Relaxed structures: AgCu7O4

One point defect at a time was put into AgCu7O4: Cu vacancy (site 2 of 3); Cu vacancy (site 3 of 3). The perfect cell has 24 atoms. Its lattice was held, and the atoms relaxed.

AgCu7O4 (R-3m), relaxed in r2SCAN (VASP):
{"group": "R-3m", "cell": {"a": 6.087, "c": 15.086}, "sites": [["Ag", "3a", 0, 0, 0], ["Cu", "3b", 0, 0, 0.5], ["Cu", "9d", 0, 0.5, 0.5], ["Cu", "9e", 0, 0.5, 0], ["O", "6c", 0, 0, 0.1391], ["O", "6c", 0, 0, 0.3759]]}

A neutral Cu vacancy (site 2 of 3) in AgCu7O4 (R-3m), 24-atom cell, relaxed in r2SCAN (VASP):
{"group": "R-3m", "cell": {"a": 6.087, "c": 30.173}, "sites": [["Ag", "6c", 0, 0, 0.2521], ["Cu", "3b", 0, 0, 0.5], ["Cu", "9d", 0, 0.5, 0.5], ["Cu", "9e", 0, 0.5, 0], ["Cu", "18h", 0.0056, 0.5028, 0.7531], ["O", "6c", 0, 0, 0.0668], ["O", "6c", 0, 0, 0.1823], ["O", "6c", 0, 0, 0.3221], ["O", "6c", 0, 0, 0.4382]]}

A neutral Cu vacancy (site 2 of 3) in AgCu7O4 (R-3m), 24-atom cell, relaxed in PBEsol (VASP):
{"group": "R-3m", "cell": {"a": 6.063, "c": 29.779}, "sites": [["Ag", "6c", 0, 0, 0.2477], ["Cu", "3a", 0, 0, 0], ["Cu", "9d", 0, 0.5, 0.5], ["Cu", "9e", 0, 0.5, 0], ["Cu", "18h", 0.0066, 0.5033, 0.2529], ["O", "6c", 0, 0, 0.0622], ["O", "6c", 0, 0, 0.1776], ["O", "6c", 0, 0, 0.3175], ["O", "6c", 0, 0, 0.4342]]}

A neutral Cu vacancy (site 3 of 3) in AgCu7O4 (R-3m), 24-atom cell, relaxed in r2SCAN (VASP):
{"group": "C2/m", "cell": {"a": 10.543, "b": 6.087, "c": 10.654, "beta": 109.26}, "sites": [["Ag", "4i", 0.2356, 0, 0.2314], ["Cu", "2b", 0, 0.5, 0], ["Cu", "2c", 0, 0, 0.5], ["Cu", "2d", 0, 0.5, 0.5], ["Cu", "4e", 0.25, 0.25, 0], ["Cu", "4f", 0.25, 0.25, 0.5], ["Cu", "4i", 0.2473, 0.5, 0.2481], ["Cu", "8j", 0.0028, 0.2512, 0.749], ["O", "4i", 0.0588, 0.5, 0.1859], ["O", "4i", 0.0641, 0, 0.6858], ["O", "4i", 0.1676, 0, 0.0236], ["O", "4i", 0.1852, 0.5, 0.555]]}

A neutral Cu vacancy (site 3 of 3) in AgCu7O4 (R-3m), 24-atom cell, relaxed in PBEsol (VASP):
{"group": "C2/m", "cell": {"a": 10.502, "b": 6.063, "c": 10.526, "beta": 109.43}, "sites": [["Ag", "4i", 0.2358, 0.5, 0.7306], ["Cu", "2a", 0, 0, 0], ["Cu", "2b", 0, 0.5, 0], ["Cu", "2c", 0, 0, 0.5], ["Cu", "4e", 0.25, 0.25, 0], ["Cu", "4f", 0.25, 0.25, 0.5], ["Cu", "4i", 0.2461, 0, 0.7483], ["Cu", "8j", 0.0037, 0.2483, 0.2482], ["O", "4i", 0.0579, 0, 0.6868], ["O", "4i", 0.0655, 0.5, 0.1866], ["O", "4i", 0.1656, 0.5, 0.5222], ["O", "4i", 0.1856, 0, 0.0559]]}
